Relaxed structures: CuS

One point defect at a time was put into CuS: S vacancy (5-fold site); Cu vacancy (4-fold site). The perfect cell has 36 atoms. Its lattice was held, and the atoms relaxed.

A neutral Cu vacancy (4-fold site) in CuS (P63/mmc), 36-atom cell, relaxed in PBE (VASP):
{"group": "P31m", "cell": {"a": 6.597, "c": 16.497}, "sites": [["Cu", "1a", 0, 0, 0.2578], ["Cu", "1a", 0, 0, 0.8901], ["Cu", "2b", "1/3", "2/3", 0.2529], ["Cu", "2b", "1/3", "2/3", 0.6039], ["Cu", "2b", "1/3", "2/3", 0.893], ["Cu", "3c", 0, 0.3281, 0.393], ["Cu", "3c", 0, 0.3316, 0.747], ["Cu", "3c", 0, 0.3327, 0.1067], ["S", "1a", 0, 0, 0.7522], ["S", "2b", "1/3", "2/3", 0.7496], ["S", "3c", 0, 0.3331, 0.2497], ["S", "3c", 0, 0.6604, 0.5632], ["S", "3c", 0, 0.6613, 0.4378], ["S", "3c", 0, 0.6659, 0.0642], ["S", "3c", 0, 0.668, 0.9364]]}
